Crystal record: TiRu2 (I4/mcm)

This crystal was modelled from TiSb2 (I4/mcm) by replacing Sb by Ru.

Method
The geometry is from PBEsol (420 eV cutoff) under symmetry constraints. Values from the machine-learned potential SevenNet-l3i5 follow a separate relaxation.

Computing times, on virtual CPUs of a shared Intel Xeon (Granite Rapids) server
Method | k-points | One run
PBEsol | 9×9×9 | 53 s on 1 CPU
r2SCAN | 9×9×9 | 24 s on 1 CPU
SevenNet-l3i5 | n/a | under 1 s on 1 CPU
One run is the wall time to compute the 6-atom cell from scratch, at fixed geometry with those k-points, plus any analysis of its bands, orbitals and charges, which differs between methods.

A machine-learned potential finds that this structure, once disturbed, distorts and gains at least 328 meV per atom. The density of states is a broadened average over interpolated bands, and can be 20% or more from the value at the Fermi level itself.

Structure
data_TiRu2
_symmetry_space_group_name_H-M 'I4/mcm'
_symmetry_Int_Tables_number 140
_cell_length_a 5.778
_cell_length_b 5.778
_cell_length_c 5.21
_cell_angle_alpha 90
_cell_angle_beta 90
_cell_angle_gamma 90
loop_
_atom_site_label
_atom_site_fract_x
_atom_site_fract_y
_atom_site_fract_z
Ti1 0 0 0.25
Ru1 0.153 0.347 0

Properties
Property | Method and value
Formation energy (eV/atom) | PBEsol gives 0.122, SevenNet-l3i5 gives −0.035
Volume per atom (Å³) | PBEsol gives 14.49, SevenNet-l3i5 gives 15.11
Density of states within 0.4 eV of E_F (states/eV per atom) | PBEsol gives 1.06

It has no band gap in PBEsol, and the states at the Fermi level are mainly Ru d.

Stability
At 0 K, PBEsol finds it unstable, with imaginary vibration at the zone centre (down to 45i cm⁻¹). In PBEsol it is unstable against its elements.